Relaxed structures: MoRu2Co

Superlattices of MoRu2Co and WRu2Co were built with (0001) interfaces. Each has n planes of Mo and then n of W, and n was varied. Each stands free: its atoms and lattice relaxed, so the two kinds of layer share one in-plane lattice. The two pure crystals are given unstrained, in the same structure.

MoWRu4Co2 (P-6m2), 2 + 2 superlattice, spin-polarized, relaxed in PBE (VASP):
{"group": "P-6m2", "cell": {"a": 2.731, "c": 34.062}, "sites": [["Co", "1a", 0, 0, 0], ["Co", "1b", 0, 0, 0.5], ["Co", "2g", 0, 0, 0.2506], ["Mo", "2g", 0, 0, 0.3753], ["Ru", "2h", "1/3", "2/3", 0.0597], ["Ru", "2h", "1/3", "2/3", 0.1909], ["Ru", "2h", "1/3", "2/3", 0.3103], ["Ru", "2h", "1/3", "2/3", 0.4403], ["W", "2g", 0, 0, 0.1253]]}
